Computed properties of CsRb2AsF6 (R3)

This crystal was built from Rb3SbF6 (R3) by replacing 33.3% of the Rb by Cs in an ordered pattern, then replacing Sb by As.

Structure relaxed by HSE06 in our DFT code. Also run on that structure: revTPSS (VASP). Relaxed separately: r2SCAN (our DFT code) and the machine-learned potential SevenNet-0.

Computing times, on virtual CPUs of a shared AMD EPYC server
Method | k-points | One run
HSE06 (our DFT code) | 5×5×5 | 85 s on 4 CPUs
r2SCAN (our DFT code) | 5×5×5 | 68 s on 1 CPU
revTPSS (VASP) | 5×5×5 | not given
mBEEF (VASP) | 5×5×5 | not given
CAM-B3LYP (our DFT code) | 3×3×3 | 1.8 min on 1 CPU
HSE06+BSE (VASP) | 4×4×4 | not given
SevenNet-0 | n/a | under 1 s on 1 CPU
One run is the wall time to compute the 10-atom cell from scratch, at fixed geometry with those k-points, plus any analysis of its bands, orbitals and charges, which differs between methods. Semilocal runs correct the energies, forces and stresses of CAM-B3LYP (our DFT code) for a coarse k-mesh, and a single run's time leaves them out. The time of a method with +BSE in its name includes its semilocal bands and screening, but not the run whose gap it borrows.

data_CsRb2AsF6
_symmetry_space_group_name_H-M 'R3'
_symmetry_Int_Tables_number 146
_cell_length_a 6.775
_cell_length_b 6.775
_cell_length_c 16.202
_cell_angle_alpha 90
_cell_angle_beta 90
_cell_angle_gamma 120
loop_
_atom_site_label
_atom_site_fract_x
_atom_site_fract_y
_atom_site_fract_z
F1 0.0037 0.4277 0.0342
F2 0.4219 0.2684 0.1656
Cs1 0 0 0.0081
Rb1 0 0 0.2558
Rb2 0 0 0.4864
As1 0 0 0.7607

Cs has 6 F at 2.92 to 3.21 Å; Rb has 6 F at 2.70 to 3.05 Å; As has 6 F at 1.89 to 2.26 Å.

At 0 K, HSE06 finds no imaginary vibration at the zone centre.

Property | Method and value
Band gap (eV) | HSE06 gives 6.10, r2SCAN gives 5.31, revTPSS gives 5.04
Formation energy (eV/atom) | HSE06 gives −2.551, r2SCAN gives −2.669, SevenNet-0 gives −2.520
Volume per atom (Å³) | HSE06 gives 21.47, r2SCAN gives 20.62, SevenNet-0 gives 21.66
Bulk modulus (GPa) | SevenNet-0 gives 25
Harmonic-mean hole mass (m_e) | r2SCAN gives 3.67
Shear modulus (GPa) | SevenNet-0 gives 8

In HSE06 the gap is indirect. CAM-B3LYP typically makes a semiconductor's gap 2.5 eV too wide. The hybrid CAM-B3LYP in our DFT code disagrees on the band gap, giving 9.12 eV. PBEsol in our DFT code disagrees on the harmonic-mean hole mass, giving 2.52 m_e. Excitons were added by the Bethe-Salpeter equation (HSE06+BSE, in VASP), on PBEsol bands moved rigidly to the gap of HSE06. In tests, such excitons' binding energies lay up to 35% above those of published calculations. The ions are held still. In a polar crystal their screening weakens the real binding, at times severalfold if it is well under 1 eV. The equation's k-mesh and limited bands can put its refractive index 5% off, or 10% near the absorption edge. HSE06's gap is often 1 to 3 eV too narrow in a wide-gap crystal, and about 1 eV in a thin film, which puts the excitons too low by as much, and an index up to 15% too high. In HSE06+BSE, the lowest direct exciton's binding energy is 1.87 eV, the lowest bright exciton's energy is 4.34 eV and the mean refractive index at 589 nm is 1.64. The binding energy counts from the smallest direct gap, and that exciton is bright.